Crystal record: Ba2ZrTiS6 (Fm-3m)

This crystal was derived from BaTiO3 (R3m) by replacing 50% of the Ti by Zr in an ordered pattern, then replacing O by S.

Our DFT code relaxed the cell in r2SCAN, with our DFT code's soft PAW datasets, plane waves to 500 eV, Gaussian smearing of 0.02 eV. That geometry also served for the hybrid HSE06 (VASP). A copy was also relaxed with PBEsol (our DFT code).

Computing times, on virtual CPUs of a shared AMD EPYC server
Method | k-points | One run
r2SCAN (our DFT code) | 5×5×5 | 13 s on 1 CPU
r2SCAN (VASP) | 5×5×5 | not given
PBEsol (our DFT code) | 5×5×5 | 5.9 s on 1 CPU
rSCAN (GPAW) | 5×5×5 | not given
TM (VASP) | 5×5×5 | not given
HSE06 (VASP) | 3×3×3 | not given
One run is the wall time to compute the 10-atom cell from scratch, at fixed geometry with those k-points, plus any analysis of its bands, orbitals and charges, which differs between methods. Semilocal runs correct the energies, forces and stresses of HSE06 (VASP) for a coarse k-mesh, and a single run's time leaves them out.

A machine-learned potential finds that this structure, once disturbed, distorts and gains at least 16 meV per atom. The formation energy's elemental references include the S8 molecule. The HSE06 k-mesh is coarse, which can put its gap about 0.1 eV off.

The crystal is cubic (Fm-3m). Its primitive cell in extended XYZ format, in Å:
10
Lattice="-6.962 0 0 3.481 -6.0293 0 0 4.0195 5.6844" pbc="T T T"
S -5.183 -1.027 2.865
S -1.779 -2.992 0.086
S -3.481 -3.975 2.865
S -3.481 -0.045 0.086
S -1.779 -1.027 2.865
S -5.183 -2.992 0.086
Zr 0 0 4.318
Ti -3.481 -2.01 1.475
Ba 0 0 0.054
Ba -3.481 2.01 2.896

Zr has 6 S at 2.52 Å; Ti has 6 S at 2.41 Å.

Property | Method and value
Band gap (eV) | r2SCAN gives 0.27, HSE06 gives 0.74, PBEsol gives 0.00
Formation energy (eV/atom) | r2SCAN gives −2.027, PBEsol gives −1.799
Volume per atom (Å³) | r2SCAN gives 23.86, PBEsol gives 23.01
Bulk modulus (GPa) | PBEsol gives 80
Harmonic-mean electron mass (m_e) | HSE06 gives 0.253
Harmonic-mean hole mass (m_e) | HSE06 gives 0.56

The r2SCAN gap is so narrow that the bands may be crossed or inverted.

At 0 K, PBEsol finds it unstable, with imaginary vibration at the zone centre (down to 86i cm⁻¹).